Relaxed structures: LiAg

In LiAg, a fraction x of the Li atoms was replaced by La. Every composition used one cell of 8 atoms with 4 of these sites, and the atoms and the lattice relaxed.

LiLaAg2 (P4/mmm), relaxed in PBEsol (VASP):
{"group": "P4/mmm", "cell": {"a": 5.182, "c": 3.316}, "sites": [["Ag", "2f", 0, 0.5, 0], ["La", "1b", 0, 0, 0.5], ["Li", "1d", 0.5, 0.5, 0.5]]}
